Relaxed structures from a DFT study of Ca on Si's site in Si3N4 (P31c)

They can include metastable forms and reference structures, such as a clean host or a free molecule. Learned potentials proposed many of the starting structures, and made any amorphous part.

A periodic cell (CaN48Si35, charge -2), relaxed in r2SCAN:
84
Lattice="3.8763 -6.7139 5.6197 -7.7525 0 5.6197 -3.8763 -6.7139 -5.6197" pbc="T T T"
N -3.853 -6.714 -4.003
N -2.683 -8.846 -2.617
N -6.34 -6.724 -2.566
N -2.624 -4.569 -2.613
N -1.645 -11.28 -1.46
N -4.982 -9.363 -1.268
N -8.777 -6.393 -1.252
N -1.025 -6.354 -1.279
N -1.137 -2.637 -1.287
Si -3.511 -8.344 -1.165
N -3.883 -6.646 -1.22
Si -5.504 -6.117 -1.158
Si -2.549 -5.553 -1.194
N -5.634 -4.39 -1.159
Si -6.173 -9.574 -0.006
Si -7.957 -7.252 0.011
Si -0.211 -7.32 -0.037
Si -2.28 -2.894 -0.004
Si -5.225 -3.257 0.051
Ca -3.13 -10.95 0.223
N -2.771 -8.715 0.242
N -6.305 -6.752 0.227
N -2.663 -4.566 0.222
N -8.753 -7.034 1.541
N -1.028 -7.003 1.514
N -1.67 -2.299 1.524
Si 0.245 -11.678 1.624
N -5.573 -9.03 1.55
Si -10.302 -7.831 1.637
Si -2.541 -7.842 1.613
N -5.002 -4.062 1.567
Si -1.604 -0.547 1.643
N -1.242 -10.968 1.693
Si -5.478 -7.282 1.663
N -3.87 -6.679 1.699
Si -3.542 -5.004 1.655
N -3.86 -11.173 2.533
N -7.732 -4.472 2.484
N 0.035 -4.485 2.461
Si -7.965 -6.161 2.825
Si -0.189 -6.185 2.767
Si -6.17 -3.821 2.812
Si 1.636 -3.822 2.809
Si -9.1 -3.436 2.765
Si -1.296 -3.44 2.792
Si -4.092 -12.875 2.851
Si -2.238 -10.506 2.905
Si -5.231 -10.141 2.852
N -6.477 -11.333 3.027
N 1.381 -6.87 3.016
N -6.308 -6.662 3.033
N -2.601 -4.578 3.031
N -6.519 -2.132 3.024
N -2.63 -8.816 3.063
Si 2.281 -6.199 4.341
N -5.535 -4.378 4.332
N -4.982 -9.358 4.362
N -0.98 -6.355 4.361
Si -2.543 -5.576 4.446
Si -7.417 -1.723 4.448
Si -6.46 -12.289 4.483
Si -3.551 -8.407 4.464
N -3.859 -6.695 4.479
Si -5.501 -6.115 4.474
N -7.648 -8.844 5.115
N 0.013 -8.96 5.314
N -3.855 -2.217 5.268
Si -6.272 -9.58 5.577
Si -0.21 -7.287 5.617
Si -5.201 -3.252 5.6
N 1.427 -6.715 5.822
N -2.617 -4.563 5.844
N -6.479 -2.111 5.825
N -6.533 -11.292 5.854
N -2.599 -8.782 5.856
N -6.324 -6.621 5.874
N -5.519 -9.036 7.104
N -4.985 -4.042 7.114
Si -5.515 -7.314 7.223
N -1.01 -6.995 7.159
Si -2.557 -7.806 7.278
N -3.877 -6.692 7.274
Si -3.553 -4.991 7.271
N -3.847 -6.761 10.058

A periodic cell (CaN48Si35, atomic moments summing to 1.4 μB), relaxed in r2SCAN:
84
Lattice="3.8763 -6.7139 5.6197 -7.7525 0 5.6197 -3.8763 -6.7139 -5.6197" pbc="T T T"
N -3.861 -6.709 -4.005
N -2.653 -8.83 -2.628
N -6.337 -6.722 -2.565
N -2.635 -4.568 -2.614
N -8.775 -6.391 -1.252
N -1.034 -6.358 -1.285
N -1.146 -2.62 -1.28
N -4.952 -9.363 -1.248
Si -3.48 -8.336 -1.173
N -3.88 -6.656 -1.219
Si -5.502 -6.121 -1.157
Si -2.564 -5.547 -1.194
N -5.617 -4.394 -1.175
Si -6.17 -9.565 -0.005
Si -0.272 -7.25 -0.009
Si -7.952 -7.25 0.01
Si -5.223 -3.267 0.046
Si -2.28 -2.898 0.008
Ca -3.27 -10.943 0.234
N -2.638 -8.713 0.198
N -6.303 -6.754 0.226
N -2.65 -4.573 0.227
N -5.535 -9.034 1.541
N -8.758 -7.015 1.529
N -1.016 -7.005 1.545
N -1.666 -2.301 1.535
Si 0.226 -11.679 1.636
N -1.254 -10.939 1.646
Si -2.541 -7.852 1.616
Si -10.299 -7.812 1.62
N -5.003 -4.073 1.563
Si -5.474 -7.281 1.656
N -3.86 -6.691 1.687
Si -3.54 -5.008 1.654
Si -1.607 -0.555 1.657
N -3.865 -11.178 2.541
N -7.739 -4.467 2.488
N 0.046 -4.475 2.503
Si 1.63 -3.778 2.74
Si -7.966 -6.154 2.811
Si -0.197 -6.176 2.804
Si -6.17 -3.823 2.806
Si -9.102 -3.441 2.794
Si -1.311 -3.425 2.811
Si -4.088 -12.886 2.853
Si -2.238 -10.514 2.897
Si -5.234 -10.143 2.851
N -6.501 -11.317 3.036
N 1.404 -6.812 3.019
N -6.32 -6.682 3.027
N -2.592 -4.583 3.033
N -6.522 -2.135 3.023
N -2.646 -8.826 3.053
N 2.161 -4.577 4.148
N -5.543 -4.39 4.331
N -5.007 -9.339 4.368
N -0.979 -6.356 4.375
Si 2.298 -6.255 4.389
Si -7.41 -1.732 4.45
Si -6.441 -12.296 4.475
Si -3.545 -8.4 4.462
N -3.864 -6.695 4.478
Si -5.504 -6.124 4.451
Si -2.548 -5.575 4.45
N -7.618 -8.824 5.092
N 0.016 -8.964 5.318
N -3.849 -2.216 5.268
Si -6.194 -9.619 5.618
Si -0.218 -7.301 5.63
Si -5.196 -3.252 5.58
N -6.572 -11.282 5.841
N -6.344 -6.698 5.835
N 1.419 -6.708 5.832
N -2.599 -4.56 5.848
N -6.477 -2.117 5.828
N -2.602 -8.791 5.852
N -5.544 -9.032 7.131
N -4.987 -4.059 7.097
Si -5.505 -7.307 7.221
N -1.014 -6.993 7.162
Si -2.555 -7.814 7.276
N -3.878 -6.696 7.268
Si -3.542 -4.998 7.26
N -3.835 -6.757 10.067

A periodic cell (CaN48Si35, charge +2), relaxed in r2SCAN:
84
Lattice="3.8763 -6.7139 5.6197 -7.7525 0 5.6197 -3.8763 -6.7139 -5.6197" pbc="T T T"
N -3.849 -6.683 -4.004
N -2.691 -8.855 -2.694
N -6.304 -6.723 -2.563
N -2.64 -4.561 -2.61
N -1.661 -11.227 -1.428
Si -3.547 -8.363 -1.329
N -1 -6.285 -1.284
N -4.923 -9.403 -1.235
N -3.854 -6.696 -1.18
N -8.762 -6.386 -1.249
Si -2.587 -5.523 -1.193
N -5.578 -4.407 -1.174
N -1.123 -2.638 -1.247
Si -5.503 -6.133 -1.145
N -1.169 -8.498 -0.522
Si -6.164 -9.587 -0.002
Si -7.952 -7.273 0.003
Si -2.272 -2.887 0.023
N -2.348 -8.555 0.062
Si -0.279 -7.04 0.087
Si -5.195 -3.272 0.052
Ca -3.225 -11.007 0.209
N -6.296 -6.771 0.229
N -2.654 -4.57 0.228
N -5.448 -9.049 1.514
N -8.752 -7.024 1.529
N -1.663 -2.293 1.543
Si 0.224 -11.656 1.632
N -1.225 -10.855 1.617
Si -10.3 -7.81 1.585
Si -5.461 -7.301 1.641
N -1.009 -6.914 1.611
N -5.005 -4.088 1.569
Si -1.595 -0.549 1.639
Si -2.484 -7.749 1.725
N -3.842 -6.703 1.655
Si -3.534 -4.993 1.661
N -3.826 -11.196 2.545
N -7.729 -4.479 2.478
N 0.047 -4.48 2.451
Si -5.202 -10.184 2.806
Si -7.937 -6.165 2.773
Si -6.158 -3.824 2.818
Si 1.644 -3.836 2.778
Si -1.291 -3.452 2.776
Si -4.065 -12.907 2.855
Si -2.202 -10.536 2.9
Si -0.148 -6.134 2.868
Si -9.075 -3.466 2.876
N -6.482 -11.314 3.015
N -2.621 -8.835 3.026
N 1.417 -6.841 3.013
N -6.313 -6.732 3.02
N -2.594 -4.579 3.039
N -6.523 -2.143 3.016
N -4.952 -9.341 4.335
N -5.571 -4.427 4.349
Si -6.445 -12.316 4.426
Si -3.48 -8.369 4.447
N -0.964 -6.342 4.401
Si -5.495 -6.157 4.433
Si 2.302 -6.166 4.364
Si -7.403 -1.718 4.443
N -3.848 -6.693 4.456
Si -2.53 -5.563 4.459
N 0.028 -8.961 5.32
N -3.84 -2.239 5.277
Si -0.191 -7.296 5.641
Si -5.202 -3.272 5.593
Si -5.68 -9.865 5.732
N -6.533 -11.272 5.82
N -2.594 -8.806 5.842
N -6.342 -6.87 5.79
N 1.437 -6.695 5.827
N -6.455 -2.102 5.801
N -2.59 -4.567 5.856
N -4.994 -4.092 7.096
N -5.463 -9.068 7.17
Si -5.485 -7.324 7.249
N -0.995 -7.011 7.171
N -3.869 -6.711 7.246
Si -2.535 -7.82 7.275
Si -3.546 -5.007 7.253
N -3.837 -6.748 10.054

A periodic cell (CaN48Si35, charge +2, atomic moments summing to 1.4 μB), relaxed in r2SCAN:
84
Lattice="3.8763 -6.7139 5.6197 -7.7525 0 5.6197 -3.8763 -6.7139 -5.6197" pbc="T T T"
N -3.842 -6.686 -4.007
N -2.616 -8.821 -2.65
N -6.311 -6.719 -2.573
N -2.636 -4.553 -2.608
N -1.677 -11.222 -1.435
Si -3.493 -8.325 -1.279
N -8.761 -6.384 -1.259
N -1.014 -6.313 -1.31
N -4.9 -9.372 -1.23
N -3.863 -6.669 -1.189
Si -5.501 -6.124 -1.158
Si -2.57 -5.528 -1.192
N -5.589 -4.398 -1.181
N -1.122 -2.624 -1.248
N -1.072 -8.797 -0.268
Si -6.158 -9.568 -0.009
Si -7.945 -7.263 -0.006
Si -0.317 -7.125 0.021
Si -5.199 -3.272 0.047
Si -2.267 -2.886 0.025
N -2.4 -8.637 0.116
Ca -3.285 -11.005 0.225
N -6.292 -6.767 0.217
N -2.641 -4.567 0.23
N -5.461 -9.04 1.517
N -8.749 -7.004 1.51
N -1.652 -2.285 1.544
Si 0.229 -11.66 1.642
N -1.239 -10.896 1.611
Si -10.285 -7.798 1.593
Si -5.467 -7.29 1.636
N -1.017 -6.928 1.572
N -4.999 -4.085 1.566
Si -1.591 -0.54 1.639
Si -2.503 -7.776 1.698
N -3.844 -6.703 1.655
Si -3.529 -4.994 1.654
N -3.839 -11.188 2.542
N -7.727 -4.465 2.47
N 0.056 -4.457 2.482
Si -4.066 -12.9 2.847
Si -5.21 -10.172 2.809
Si -7.946 -6.151 2.773
Si -0.165 -6.132 2.835
Si -6.156 -3.821 2.813
Si 1.654 -3.797 2.756
Si -1.294 -3.425 2.795
Si -2.211 -10.533 2.89
Si -9.073 -3.46 2.876
N -6.492 -11.306 3.018
N -2.619 -8.832 3.03
N 1.421 -6.798 3
N -6.318 -6.72 3.01
N -2.584 -4.573 3.034
N -6.515 -2.134 3.021
N -4.959 -9.337 4.338
N -5.574 -4.426 4.348
Si -6.433 -12.309 4.43
Si -3.481 -8.368 4.447
N -0.968 -6.344 4.381
Si -5.508 -6.16 4.43
Si 2.31 -6.187 4.374
Si -7.397 -1.715 4.45
N -3.855 -6.69 4.456
Si -2.536 -5.56 4.451
N 0.03 -8.963 5.32
N -3.839 -2.233 5.266
Si -0.198 -7.301 5.628
Si -5.198 -3.267 5.584
Si -5.698 -9.85 5.735
N -6.536 -11.269 5.823
N -2.593 -8.801 5.843
N -6.365 -6.902 5.767
N 1.433 -6.694 5.819
N -2.576 -4.558 5.848
N -6.458 -2.105 5.816
N -4.986 -4.086 7.09
N -5.476 -9.057 7.177
Si -5.493 -7.315 7.229
N -1.001 -6.995 7.158
N -3.873 -6.704 7.239
Si -3.536 -5.003 7.243
Si -2.537 -7.816 7.273
N -3.83 -6.74 10.053

A periodic cell (CaN48Si35, charge +4), relaxed in r2SCAN:
84
Lattice="3.8763 -6.7139 5.6197 -7.7525 0 5.6197 -3.8763 -6.7139 -5.6197" pbc="T T T"
N -3.865 -6.646 -4.013
N -2.685 -8.741 -2.666
N -6.342 -6.702 -2.563
N -2.683 -4.461 -2.571
N -1.219 -10.444 -1.458
N -8.764 -6.395 -1.253
N -1.087 -6.311 -1.331
Si -3.41 -8.245 -1.159
N -3.896 -6.612 -1.207
Si -5.522 -6.098 -1.153
Si -2.617 -5.482 -1.189
N -5.624 -4.376 -1.206
N -1.237 -2.306 -1.235
N -4.845 -9.343 -1.127
Si -7.923 -7.239 0.007
Si -6.137 -9.552 0.051
N -2.218 -8.407 0.091
Si -0.584 -7.152 0.057
Si -5.247 -3.285 0.052
Si -2.331 -2.873 0.137
Ca -3.154 -11.023 0.152
N -6.296 -6.736 0.229
N -2.611 -4.551 0.263
N -8.763 -6.946 1.498
N -1.258 -10.879 1.561
N -5.502 -9.01 1.575
Si -10.289 -7.709 1.599
N -5.021 -4.099 1.565
N -1.645 -2.283 1.616
Si 0.213 -11.624 1.657
Si -2.516 -7.77 1.671
Si -5.48 -7.255 1.657
N -1.045 -6.861 1.663
N -3.862 -6.681 1.693
Si -3.537 -4.993 1.687
Si -1.598 -0.534 1.699
Si 1.448 -3.597 2.397
N -3.847 -11.188 2.463
N -7.777 -4.401 2.573
N 0.047 -4.435 2.662
Si -4.09 -12.886 2.844
Si -5.204 -10.176 2.806
Si -7.984 -6.112 2.796
Si -6.152 -3.845 2.83
Si -2.226 -10.508 2.858
Si -0.193 -6.132 2.919
Si -9.124 -3.38 2.892
Si -1.342 -3.374 2.928
N -6.487 -11.341 3.033
N -2.637 -8.82 3.019
N 1.417 -6.756 2.993
N -6.366 -6.679 3.005
N -6.477 -2.152 3.043
N -2.61 -4.541 3.085
N -4.946 -9.374 4.348
N -8.027 -9.893 4.369
Si -3.495 -8.368 4.437
Si 2.276 -7.131 4.389
N -1 -6.329 4.444
N -5.575 -4.441 4.37
Si -6.422 -12.338 4.456
N -3.913 -6.699 4.489
Si -5.585 -6.192 4.451
Si -2.594 -5.559 4.483
Si -7.249 -1.733 4.484
N -3.818 -2.215 5.292
N -0.008 -8.964 5.362
Si -5.12 -3.291 5.563
Si -0.282 -7.311 5.684
N -6.535 -6.937 5.746
Si -5.644 -9.882 5.756
N 1.411 -6.762 5.823
N -6.5 -11.3 5.855
N -2.623 -8.802 5.855
N -2.627 -4.545 5.874
N -6.45 -2.188 5.906
N -5.005 -4.124 7.105
N -5.507 -9.028 7.178
Si -5.575 -7.291 7.152
N -1.056 -6.991 7.191
N -3.93 -6.723 7.248
Si -2.582 -7.828 7.282
Si -3.534 -5.048 7.263
N -3.815 -6.787 10.078

A periodic cell (CaN48Si35, charge -1, atomic moments summing to 0.7 μB), relaxed in r2SCAN:
84
Lattice="3.8763 -6.7139 5.6197 -7.7525 0 5.6197 -3.8763 -6.7139 -5.6197" pbc="T T T"
N -3.857 -6.71 -4.003
N -2.669 -8.843 -2.626
N -6.337 -6.719 -2.568
N -2.626 -4.569 -2.61
N -1.627 -11.251 -1.449
N -8.778 -6.389 -1.251
N -1.036 -6.356 -1.286
N -1.139 -2.631 -1.278
N -4.952 -9.365 -1.249
Si -3.483 -8.334 -1.177
N -3.885 -6.65 -1.216
Si -5.507 -6.12 -1.157
Si -2.564 -5.547 -1.192
N -5.623 -4.391 -1.158
Si -6.166 -9.574 -0.006
Si -7.959 -7.254 0.009
Si -0.29 -7.262 -0.003
Si -2.28 -2.891 0.005
Si -5.22 -3.256 0.053
Ca -3.13 -10.92 0.223
N -2.612 -8.669 0.188
N -6.308 -6.754 0.225
N -2.659 -4.567 0.225
N -5.54 -9.03 1.542
N -8.76 -7.027 1.535
N -1.028 -6.996 1.547
N -1.668 -2.296 1.531
Si 0.239 -11.682 1.638
Si -10.306 -7.829 1.628
Si -2.544 -7.836 1.62
N -5.006 -4.066 1.569
Si -1.608 -0.548 1.643
N -1.229 -10.928 1.685
Si -5.479 -7.281 1.654
N -3.869 -6.681 1.69
Si -3.541 -4.998 1.657
N -3.853 -11.175 2.537
N -7.735 -4.472 2.487
N 0.037 -4.479 2.466
Si -5.225 -10.149 2.841
Si -7.968 -6.159 2.812
Si -0.184 -6.168 2.794
Si -6.172 -3.82 2.812
Si 1.638 -3.822 2.804
Si -9.096 -3.443 2.792
Si -1.292 -3.434 2.8
Si -4.091 -12.878 2.851
Si -2.232 -10.509 2.912
N -6.483 -11.325 3.025
N 1.39 -6.847 3.013
N -6.319 -6.68 3.027
N -2.599 -4.575 3.035
N -6.525 -2.132 3.022
N -2.646 -8.82 3.052
Si 2.286 -6.179 4.348
N -5.551 -4.39 4.336
N -4.996 -9.345 4.358
N -0.984 -6.354 4.366
Si -2.546 -5.573 4.45
Si -7.417 -1.72 4.448
Si -6.459 -12.293 4.472
Si -3.545 -8.399 4.463
N -3.867 -6.694 4.475
Si -5.508 -6.125 4.457
N -7.584 -8.809 5.097
N 0.016 -8.953 5.32
N -3.853 -2.221 5.273
Si -6.181 -9.628 5.616
Si -0.208 -7.281 5.623
Si -5.204 -3.258 5.598
N -6.552 -11.289 5.85
N -6.348 -6.715 5.831
N 1.427 -6.7 5.823
N -2.614 -4.563 5.846
N -6.476 -2.109 5.82
N -2.602 -8.786 5.852
N -5.523 -9.043 7.125
N -4.994 -4.059 7.107
Si -5.515 -7.318 7.231
N -1.012 -6.991 7.16
Si -2.555 -7.808 7.275
N -3.882 -6.697 7.265
Si -3.555 -4.995 7.265
N -3.848 -6.755 10.058

A periodic cell (CaN48Si35, charge +1, atomic moments summing to 2.1 μB), relaxed in r2SCAN:
84
Lattice="3.8763 -6.7139 5.6197 -7.7525 0 5.6197 -3.8763 -6.7139 -5.6197" pbc="T T T"
N -3.865 -6.702 -3.996
N -2.641 -8.83 -2.623
N -6.319 -6.68 -2.582
N -2.637 -4.564 -2.609
N -4.953 -9.361 -1.255
N -1.027 -6.36 -1.282
N -1.14 -2.618 -1.278
Si -3.472 -8.358 -1.179
N -3.864 -6.678 -1.201
N -8.772 -6.38 -1.25
Si -2.555 -5.555 -1.187
N -5.596 -4.398 -1.196
Si -5.488 -6.128 -1.149
Si -6.179 -9.557 -0.01
Si -7.951 -7.243 0.011
Si -0.25 -7.23 -0.002
Si -5.215 -3.267 0.043
Si -2.275 -2.903 0.003
Ca -3.416 -11.005 0.197
N -2.665 -8.767 0.24
N -6.297 -6.753 0.225
N -2.647 -4.577 0.225
N -5.533 -9.034 1.535
N -8.758 -7.003 1.529
N -1.012 -7.003 1.546
N -1.666 -2.299 1.532
Si 0.278 -11.698 1.632
N -1.281 -10.964 1.621
Si -10.29 -7.81 1.623
Si -2.528 -7.842 1.637
N -5.003 -4.08 1.555
Si -1.608 -0.565 1.65
Si -5.47 -7.284 1.655
N -3.85 -6.702 1.681
Si -3.538 -5.008 1.651
N -3.878 -11.17 2.541
N -7.737 -4.467 2.488
N 0.044 -4.472 2.5
Si 1.629 -3.78 2.727
Si -7.957 -6.153 2.813
Si -0.192 -6.172 2.807
Si -6.167 -3.821 2.803
Si -9.092 -3.435 2.798
Si -1.316 -3.428 2.802
Si -4.092 -12.884 2.855
Si -2.286 -10.5 2.919
Si -5.253 -10.131 2.855
N -6.508 -11.311 3.034
N 1.411 -6.802 3.017
N -6.314 -6.687 3.025
N -2.593 -4.585 3.029
N -6.516 -2.133 3.024
N -2.633 -8.819 3.064
N 2.123 -4.578 4.158
N -5.539 -4.389 4.326
N -5.015 -9.327 4.368
N -0.975 -6.351 4.377
Si 2.3 -6.263 4.393
Si -5.499 -6.119 4.447
Si -2.547 -5.571 4.449
Si -6.442 -12.293 4.466
Si -3.548 -8.393 4.475
N -3.859 -6.691 4.471
Si -7.404 -1.73 4.45
N -7.648 -8.832 5.13
N 0.022 -8.97 5.31
N -3.854 -2.208 5.265
Si -6.194 -9.603 5.623
Si -0.22 -7.313 5.626
Si -5.198 -3.25 5.576
N -6.579 -11.271 5.835
N -6.334 -6.693 5.835
N 1.417 -6.708 5.835
N -2.587 -4.555 5.847
N -6.477 -2.112 5.834
N -2.599 -8.795 5.851
N -5.536 -9.03 7.134
N -4.985 -4.058 7.093
Si -5.494 -7.304 7.221
N -1.007 -6.992 7.161
Si -2.551 -7.815 7.278
N -3.869 -6.695 7.264
Si -3.541 -4.998 7.253
N -3.833 -6.752 10.071

A periodic cell (CaN48Si35, charge +3, atomic moments summing to 0.7 μB), relaxed in r2SCAN:
84
Lattice="3.8763 -6.7139 5.6197 -7.7525 0 5.6197 -3.8763 -6.7139 -5.6197" pbc="T T T"
N -3.848 -6.674 -4.006
N -2.666 -8.83 -2.687
N -6.303 -6.721 -2.561
N -2.648 -4.552 -2.613
Si -3.543 -8.357 -1.322
N -0.998 -6.295 -1.286
N -4.924 -9.391 -1.229
N -3.846 -6.695 -1.18
N -8.759 -6.379 -1.25
Si -2.58 -5.52 -1.2
N -5.575 -4.401 -1.198
N -1.124 -2.617 -1.246
Si -5.495 -6.125 -1.147
N -1.155 -8.533 -0.484
Si -6.172 -9.567 0.004
Si -7.942 -7.256 0.003
Si -5.198 -3.276 0.04
Si -2.267 -2.891 0.026
N -2.334 -8.566 0.068
Si -0.27 -7.039 0.078
Ca -3.383 -11.042 0.22
N -6.288 -6.763 0.226
N -2.637 -4.574 0.228
N -5.446 -9.043 1.517
N -8.748 -7.004 1.522
N -1.649 -2.292 1.545
Si 0.213 -11.647 1.632
N -1.252 -10.87 1.568
Si -10.29 -7.785 1.579
Si -5.456 -7.291 1.641
N -1.003 -6.902 1.606
N -5.001 -4.086 1.559
Si -2.485 -7.74 1.724
N -3.837 -6.696 1.655
Si -3.532 -4.988 1.656
Si -1.59 -0.547 1.652
N -3.838 -11.19 2.541
N -7.731 -4.468 2.48
N 0.063 -4.47 2.519
Si 1.646 -3.779 2.713
Si -5.21 -10.17 2.818
Si -7.934 -6.154 2.775
Si -6.155 -3.82 2.808
Si -1.31 -3.433 2.795
Si -4.06 -12.905 2.86
Si -2.206 -10.535 2.873
Si -0.155 -6.145 2.877
Si -9.078 -3.46 2.882
N -6.503 -11.296 3.03
N -2.62 -8.833 3.017
N 1.427 -6.817 3.02
N -6.31 -6.724 3.016
N -2.586 -4.581 3.039
N -6.517 -2.137 3.018
N 2.118 -4.547 4.173
N -4.955 -9.336 4.345
N -5.559 -4.418 4.339
Si -6.428 -12.31 4.433
Si -3.477 -8.37 4.446
N -0.961 -6.343 4.409
Si 2.307 -6.246 4.397
Si -5.491 -6.149 4.426
Si -7.39 -1.721 4.448
N -3.845 -6.693 4.458
Si -2.535 -5.561 4.46
N 0.033 -8.971 5.317
N -3.837 -2.222 5.268
Si -0.203 -7.321 5.647
Si -5.19 -3.26 5.57
Si -5.68 -9.853 5.745
N -6.548 -11.257 5.815
N -2.586 -8.799 5.839
N -6.336 -6.851 5.791
N 1.427 -6.702 5.836
N -6.452 -2.104 5.813
N -2.567 -4.559 5.859
N -4.982 -4.076 7.085
N -5.472 -9.051 7.183
Si -5.476 -7.31 7.24
N -0.994 -6.998 7.172
N -3.861 -6.702 7.249
Si -3.532 -5.003 7.248
Si -2.531 -7.819 7.275
N -3.827 -6.74 10.063

A periodic cell (CaN48Si35, charge -2), relaxed in r2SCAN:
84
Lattice="3.8763 -6.7139 5.6197 -7.7525 0 5.6197 -3.8763 -6.7139 -5.6197" pbc="T T T"
N -3.88 -6.732 -3.974
N -2.624 -8.844 -2.622
N -6.32 -6.711 -2.591
N -2.615 -4.636 -2.592
N -1.533 -11.148 -1.327
N -5.116 -9.272 -1.337
N -8.812 -6.437 -1.31
N -1.033 -6.397 -1.272
N -1.173 -2.621 -1.284
Si -3.55 -8.499 -1.188
N -5.492 -4.516 -1.204
N -3.847 -6.786 -1.138
Si -5.483 -6.221 -1.125
Si -2.572 -5.614 -1.134
Si -5.274 -3.211 -0.062
Si -1.366 -10.024 0.002
Si -6.187 -9.594 -0.022
Si -8.042 -7.303 -0.031
Si -0.139 -7.229 -0.011
Si -2.342 -2.88 -0.028
N -2.758 -9.155 0.082
N -6.434 -6.795 0.174
N -2.704 -4.547 0.205
N -5.564 -9.015 1.524
N -8.821 -7.002 1.503
N -0.74 -6.802 1.454
N -1.7 -2.312 1.498
Si 0.318 -11.744 1.645
N -1.149 -10.851 1.556
Si -10.323 -7.851 1.63
Si -5.635 -7.25 1.63
N -4.265 -6.383 1.63
Si -3.665 -4.882 1.634
N -5.013 -3.823 1.554
Si -1.635 -0.581 1.634
Ca -2.631 -7.752 1.75
N -3.864 -11.208 2.529
N -7.749 -4.469 2.487
N 0.047 -4.402 2.581
Si -4.082 -12.887 2.809
Si -5.207 -10.147 2.81
Si -8.024 -6.159 2.812
Si -0.124 -6.105 2.788
Si -6.185 -3.776 2.792
Si 1.633 -3.81 2.829
Si -9.112 -3.45 2.808
Si -1.359 -3.429 2.793
Si -2.262 -10.616 2.898
N -6.492 -11.312 3.007
N 1.5 -6.67 3.026
N -2.63 -4.584 2.996
N -6.448 -6.778 3.059
N -6.554 -2.112 3.079
N -2.503 -9.07 3.419
N -0.984 -6.365 4.317
N -5.56 -4.43 4.298
Si -6.438 -12.297 4.44
N -5.069 -9.337 4.352
N -3.826 -6.754 4.38
Si -5.466 -6.178 4.362
Si 2.297 -6.133 4.445
Si -2.538 -5.596 4.401
Si -3.561 -8.48 4.532
Si -7.455 -1.712 4.475
N -0.014 -8.91 5.24
N -7.771 -8.949 5.332
N -3.914 -2.273 5.301
Si -6.21 -9.595 5.626
Si -0.209 -7.236 5.59
Si -5.247 -3.32 5.6
N -6.534 -11.3 5.839
N -6.202 -6.793 5.761
N 1.437 -6.718 5.824
N -2.658 -4.585 5.804
N -6.522 -2.154 5.84
N -2.699 -8.838 5.953
N -1.004 -7.024 7.143
N -5.024 -4.116 7.131
N -5.574 -9.034 7.163
Si -5.478 -7.292 7.243
Si -3.541 -5.014 7.239
Si -2.537 -7.83 7.31
N -3.844 -6.707 7.273
N -3.848 -6.731 10.105

A periodic cell (CaN48Si35, atomic moments summing to 1.4 μB), relaxed in r2SCAN:
84
Lattice="3.8763 -6.7139 5.6197 -7.7525 0 5.6197 -3.8763 -6.7139 -5.6197" pbc="T T T"
N -3.9 -6.713 -3.956
N -2.666 -8.791 -2.596
N -6.349 -6.688 -2.584
N -2.669 -4.555 -2.58
N -1.672 -11.105 -1.29
N -5.092 -9.282 -1.306
N -8.819 -6.414 -1.284
N -1.046 -6.383 -1.29
N -5.568 -4.44 -1.264
N -1.204 -2.597 -1.293
Si -3.591 -8.413 -1.169
N -3.884 -6.713 -1.085
Si -5.529 -6.151 -1.14
Si -2.568 -5.581 -1.137
Si -1.386 -9.994 0.018
Si -6.219 -9.604 -0.02
Si -8.012 -7.273 -0.014
Si -0.235 -7.194 0.035
Si -5.308 -3.252 -0.014
Si -2.338 -2.872 -0.003
N -2.817 -9.088 0.175
N -6.378 -6.76 0.21
N -2.695 -4.543 0.214
N -5.643 -9.042 1.521
N -8.813 -6.998 1.513
N -0.888 -6.927 1.524
N -5.032 -3.986 1.533
N -1.739 -2.28 1.514
Si 0.303 -11.742 1.635
N -1.166 -10.813 1.568
Si -10.329 -7.826 1.626
Si -5.542 -7.315 1.632
N -3.977 -6.646 1.624
Si -3.596 -4.987 1.633
Si -1.662 -0.554 1.642
N -3.947 -11.225 2.477
N -7.757 -4.476 2.474
N 0.012 -4.354 2.504
Si -0.23 -6.021 2.731
Si -4.128 -12.898 2.815
Si -2.413 -10.567 2.833
Si -5.265 -10.146 2.793
Ca -0.274 -8.785 2.81
Si -7.993 -6.169 2.8
Si -6.188 -3.798 2.794
Si 1.591 -3.754 2.817
Si -9.081 -3.448 2.799
Si -1.386 -3.394 2.796
N -6.547 -11.309 3.017
N -6.376 -6.719 3.013
N 1.408 -6.67 3.014
N -2.637 -4.569 2.999
N -6.593 -2.121 3.029
N -2.567 -8.954 3.15
N -5.078 -9.317 4.321
N -3.872 -6.715 4.324
N -0.999 -6.367 4.309
N -5.588 -4.4 4.318
Si -6.462 -12.292 4.439
Si -3.544 -8.442 4.374
Si -5.502 -6.141 4.388
Si 2.23 -6.119 4.438
Si -2.56 -5.595 4.389
Si -7.47 -1.686 4.451
N -0.043 -8.916 5.243
N -3.919 -2.242 5.282
N -7.806 -8.924 5.376
Si -6.213 -9.579 5.594
Si -0.242 -7.206 5.62
Si -5.263 -3.277 5.601
N -6.57 -11.278 5.831
N -6.285 -6.747 5.768
N 1.406 -6.705 5.832
N -2.693 -4.588 5.793
N -6.544 -2.115 5.829
N -2.704 -8.816 5.855
N -5.048 -4.073 7.144
N -5.646 -9.007 7.176
Si -5.514 -7.243 7.218
N -1.045 -7.038 7.151
N -3.886 -6.695 7.234
Si -3.575 -4.996 7.233
Si -2.59 -7.835 7.255
N -3.9 -6.703 10.081
